Trigonal Cu3MnF6 from first principles

The starting structure is that of Li3CuF6 (R-3), with Cu replaced by Mn, and Li replaced by Cu.

VASP relaxed the atoms and the lattice in PBE+U, with PBE PAW potentials (F, Mn_pv, Cu), a 520 eV cutoff, Gaussian smearing of 0.05 eV, U = 3.9 eV on Mn d and 4×4×4 k-points along the computed cell's own vectors. r2SCAN was run once at that geometry, with no U, from the same starting spins. The spins are collinear and spin–orbit coupling is left out, so no moment has an orbital part. An atom's moment is the part within a sphere round it, so the atoms' moments needn't add up to the cell's. In a test, such moments on V to Ni lay typically 0.2 to 0.4 μB from measured ordered moments. In a test, a search of spin orders like the one below ended with antiparallel spins for three in four known antiferromagnets, and with parallel ones for seven in eight ferromagnets.

Computing times, on virtual CPUs of a shared server
Method | k-points | Work | Runs | Total CPU time
PBE+U (VASP) | 4×4×4 | 1 cell of 20 atoms, relaxed | 7 | 5.4 h
r2SCAN (VASP) | 4×4×4 | 1 cell of 20 atoms, fixed geometry | 1 | 57 min
A total includes any relaxation, mostly from another method's geometry, and further runs for band edges, spin states, other properties or references, whose cells and meshes can differ.

In a metal, r2SCAN tends to overstate moments. The PBE+U formation energy is against the pure elements, each relaxed by the same method but with no U on Mn. It includes the fitted corrections of Wang et al. (2021) that the Materials Project uses: −0.462 eV for each F and −1.668 eV for each Mn. In a test on known compounds, such values lay typically 0.05 eV per atom from measured enthalpies, and over 0.18 in one case of ten. It doesn't show whether the crystal is stable against other compounds.

The crystal is trigonal (R-3). Its 20-atom cell in extended XYZ format, in Å:
20
Lattice="4.7279 2.7297 3.3835 -4.7279 2.7297 3.3835 0 -5.4593 3.3835" pbc="T T T"
F -2.883 -2.664 5.637
F -3.749 1.164 4.514
F -0.748 -1.548 3.798
F 0.866 -3.829 4.514
F -0.967 1.422 3.798
F -1.715 -0.126 6.353
F 1.715 0.126 3.798
F 0.967 -1.422 6.353
F -0.866 3.829 5.637
F 0.748 1.548 6.353
F 3.749 -1.164 5.637
F 2.883 2.664 4.514
Mn 0 0 0
Mn 0 0 5.075
Cu -2.529 0.29 3.03
Cu 1.013 -2.335 3.03
Cu -1.515 -2.045 7.121
Cu 1.515 2.045 3.03
Cu -1.013 2.335 7.121
Cu 2.529 -0.29 7.121

Spin moments in μB, in the same order of atoms:
PBE+U: 0.04 0.04 0.01 0.04 0.01 0.01 0.01 0.01 0.04 0.01 0.04 0.04 4.67 −4.66 0.28 0.28 0.28 0.28 0.28 0.28
r2SCAN: 0.05 0.05 0.00 0.05 0.00 0.00 0.00 0.00 0.05 0.00 0.05 0.05 4.62 −4.59 0.29 0.29 0.29 0.29 0.29 0.29

Property | Method and value
Net spin moment of the 20-atom cell | PBE+U gives 2.00 μB, r2SCAN gives 2.00 μB
Formation energy | PBE+U gives −1.890 eV/atom
Volume | PBE+U gives 13.10 Å³ per atom

In PBE+U the state given has antiparallel spins that don't cancel, and no gap or one of under 0.1 eV. Its spins started with sizes of 5 μB on Mn. The crystal was first relaxed from a start with parallel spins, and one other pattern of signs was then tried at that geometry. That lay 19 meV per atom of Mn below the first state, so it was relaxed in its turn and is the one given. The first had parallel spins, with a net moment of 12.00 μB for this cell. An order that wasn't tried may lie lower. The relaxation kept the symmetry of the atoms and their starting spins. Any distortions of under 0.02 Å were then averaged out.